Relaxed structures: Mg2In9Ga

One point defect at a time was put into Mg2In9Ga: In vacancy (site 3 of 4); Mg interstitial; In interstitial. The perfect cell has 24 atoms. Its lattice was held, and the atoms relaxed.

Mg2In9Ga (P4/mmm), relaxed in PBEsol:
{"group": "P4/mmm", "cell": {"a": 4.523, "c": 13.939}, "sites": [["Ga", "1a", 0, 0, 0], ["In", "1c", 0.5, 0.5, 0], ["In", "2e", 0, 0.5, 0.5], ["In", "2h", 0.5, 0.5, 0.3345], ["In", "4i", 0, 0.5, 0.1672], ["Mg", "2g", 0, 0, 0.3342]]}

A neutral In vacancy (site 3 of 4) in Mg2In9Ga (P4/mmm), 24-atom cell, relaxed in r2SCAN:
{"group": "I4mm", "cell": {"a": 6.435, "c": 28.1}, "sites": [["Ga", "4b", 0, 0.5, 0.0019], ["In", "2a", 0, 0, 0.0006], ["In", "2a", 0, 0, 0.3339], ["In", "2a", 0, 0, 0.5041], ["In", "2a", 0, 0, 0.6672], ["In", "2a", 0, 0, 0.8265], ["In", "8c", 0.2416, 0.2416, 0.2469], ["In", "8c", 0.2444, 0.2444, 0.0867], ["In", "8c", 0.2496, 0.2496, 0.9164], ["Mg", "4b", 0, 0.5, 0.1669], ["Mg", "4b", 0, 0.5, 0.3314]]}

A neutral In vacancy (site 3 of 4) in Mg2In9Ga (P4/mmm), 24-atom cell, relaxed in PBEsol:
{"group": "I4mm", "cell": {"a": 6.397, "c": 27.878}, "sites": [["Ga", "4b", 0, 0.5, 0.0017], ["In", "2a", 0, 0, 0.0006], ["In", "2a", 0, 0, 0.334], ["In", "2a", 0, 0, 0.5037], ["In", "2a", 0, 0, 0.6668], ["In", "2a", 0, 0, 0.8277], ["In", "8c", 0.2427, 0.2427, 0.2468], ["In", "8c", 0.2446, 0.2446, 0.0864], ["In", "8c", 0.2498, 0.2498, 0.9168], ["Mg", "4b", 0, 0.5, 0.1666], ["Mg", "4b", 0, 0.5, 0.3317]]}

A neutral Mg interstitial in Mg2In9Ga (P4/mmm), 24-atom cell, relaxed in r2SCAN:
25
Lattice="-4.5499 4.5499 0 -4.5499 -4.5499 0 4.5499 0 14.05" pbc="T T T"
In -2.333 -2.254 0
Ga -5.554 -1.413 0
Mg -4.049 0.734 0
Ga -1.306 0.668 0
In -3.719 3.674 0
In -4.366 -2.428 2.468
In -6.547 -0.046 2.462
In -2.198 -0.07 2.585
In -4.412 2.244 2.633
In -2.09 2.237 4.73
In -2.131 -2.352 4.773
Mg -4.399 -0.105 4.798
Mg 0.179 -0.035 4.761
In -2.114 -0.071 6.999
In -4.391 2.195 6.981
In -4.391 -2.355 7.069
In -6.664 -0.071 7.051
In -2.09 -2.313 9.32
Mg 0.15 -0.105 9.252
Mg -4.371 -0.035 9.289
In -2.131 2.198 9.277
In 0.138 2.244 11.417
In 2.352 -0.07 11.465
In 0.184 -2.428 11.582
In -1.997 -0.046 11.588

A neutral Mg interstitial in Mg2In9Ga (P4/mmm), 24-atom cell, relaxed in PBEsol:
25
Lattice="-4.5234 4.5234 0 -4.5234 -4.5234 0 4.5234 0 13.9391" pbc="T T T"
In -2.304 -2.246 0
Ga -5.488 -1.408 0
In -8.189 -0.82 0
Ga -1.319 0.655 0
Mg -4.04 0.765 0
In -4.344 -2.46 2.443
In -6.473 -0.044 2.447
In -2.221 -0.087 2.56
In -4.388 2.27 2.6
In -2.125 -2.345 4.74
Mg 0.171 -0.04 4.734
In -2.08 2.22 4.695
Mg -4.374 -0.101 4.764
In -2.102 -0.071 6.946
In -4.366 2.185 6.926
In -4.366 -2.338 7.013
In -6.625 -0.071 6.993
In -2.08 -2.303 9.245
Mg 0.15 -0.101 9.175
Mg -4.352 -0.04 9.205
In -2.125 2.179 9.199
In 0.135 2.27 11.339
In 2.303 -0.087 11.379
In 0.179 -2.46 11.496
In -1.949 -0.044 11.492

A neutral In interstitial in Mg2In9Ga (P4/mmm), 24-atom cell, relaxed in r2SCAN:
{"group": "C2/m", "cell": {"a": 9.1, "b": 28.1, "c": 6.435, "beta": 135.0}, "sites": [["Ga", "4i", 0.1802, 0, 0.248], ["In", "2c", 0, 0, 0.5], ["In", "4e", 0.25, 0.25, 0], ["In", "4f", 0.25, 0.25, 0.5], ["In", "4h", 0, 0.1714, 0.5], ["In", "4h", 0, 0.3307, 0.5], ["In", "4i", 0.0541, 0.5, 0.8358], ["In", "8j", 0.2369, 0.0936, 0.9942], ["In", "8j", 0.2467, 0.4085, 0.4883], ["Mg", "4g", 0, 0.1719, 0], ["Mg", "4g", 0, 0.3295, 0]]}

A neutral In interstitial in Mg2In9Ga (P4/mmm), 24-atom cell, relaxed in PBEsol:
{"group": "C2/m", "cell": {"a": 9.047, "b": 27.878, "c": 6.397, "beta": 135.0}, "sites": [["Ga", "4i", 0.1807, 0, 0.2478], ["In", "2c", 0, 0, 0.5], ["In", "4e", 0.25, 0.25, 0], ["In", "4f", 0.25, 0.25, 0.5], ["In", "4h", 0, 0.1714, 0.5], ["In", "4h", 0, 0.3309, 0.5], ["In", "4i", 0.054, 0.5, 0.8373], ["In", "8j", 0.2299, 0.0928, 0.9934], ["In", "8j", 0.2415, 0.4088, 0.4765], ["Mg", "4g", 0, 0.1722, 0], ["Mg", "4g", 0, 0.3295, 0]]}
